Tetragonal Ti2Ru8Zn3InGa2 from first principles

This crystal was derived from TiRh4Zn2Ga (P4/mmm) by replacing 25% of the Zn by In in an ordered pattern, then replacing Rh by Ru.

VASP relaxed the cell in r2SCAN, with PBE PAW potentials (Ti_sv, Zn, Ga_d, Ru_pv, In_d), a 450 eV cutoff, Gaussian smearing of 0.1 eV. A copy was also relaxed with PBEsol (VASP) and the machine-learned potential PET-OMat-S.

Computing times, on virtual CPUs of a shared Intel Xeon server
Method | k-points | One run
r2SCAN (VASP) | 6×6×6 | 3.5 min on 12 CPUs
PBEsol (VASP) | 6×6×6 | 1.7 min on 6 CPUs
r2SCAN+rVV10 (VASP) | 6×6×6 | 8.2 min on 8 CPUs
mBEEF (VASP) | 6×6×6 | 5 min on 12 CPUs
PET-OMat-S | n/a | under 1 s on 1 CPU
One run is the wall time to compute the 16-atom cell from scratch, at fixed geometry with those k-points, plus any analysis of its bands, orbitals and charges, which differs between methods.

Optical values are for the mean permittivity over polarisations, from direct transitions, broadened by 0.1 eV or more, and lack excitons, local fields and phonons. They have a k-mesh of their own (8×8×8), which can leave them a few per cent off. Free electrons have Gaussian fillings of 0.2 eV here, and an assumed damping of 0.1 eV. In tests on known metals, the reflectance of orange or red light was typically 5 points off, but up to 30 in coloured ones such as copper and gold. In tests on known crystals, the index and extinction at 193 nm were typically 0.1 off, and at times 0.6. The density of states is a broadened average over interpolated bands, and can be 20% or more from the value at the Fermi level itself.

The crystal is tetragonal (I4/mmm). Its primitive cell in POSCAR format:
Ti2Ru8Zn3InGa2
1.0
-4.296 4.296 0
-4.296 -4.296 0
4.296 0 6.1037
Ti In Zn Ga Ru
2 1 3 2 8
Direct
0.0027 0.0027 0.0054
0.4973 0.4973 0.9946
0.25 0.25 0.5
0.75 0.75 0.5
0 0.5 0
0.5 0 0
0.25 0.75 0.5
0.75 0.25 0.5
0.382 0.8674 0.2494
0.8674 0.382 0.2494
0.6326 0.118 0.7506
0.118 0.6326 0.7506
0.8674 0.8674 0.2494
0.382 0.382 0.2494
0.118 0.118 0.7506
0.6326 0.6326 0.7506

At 0 K, PET-OMat-S finds no imaginary vibration in a supercell of 64 atoms.

Property | r2SCAN | PBEsol | PET-OMat-S
Formation energy (eV/atom) | −0.257 | −0.201 | −0.189
Volume per atom (Å³) | 14.08 | 13.85 | 14.41
Reflectance at 589 nm (%) | 42.7 | 48.5 | n/a
Refractive index at 589 nm | 3.26 | 3.64 | n/a
Extinction coefficient at 193 nm | 2.06 | 2.01 | n/a
Bulk modulus (GPa) | n/a | n/a | 188
Density of states within 0.4 eV of E_F (states/eV per atom) | 0.97 | 1.00 | n/a

It has no band gap in r2SCAN, and the states at the Fermi level are mainly Ru d.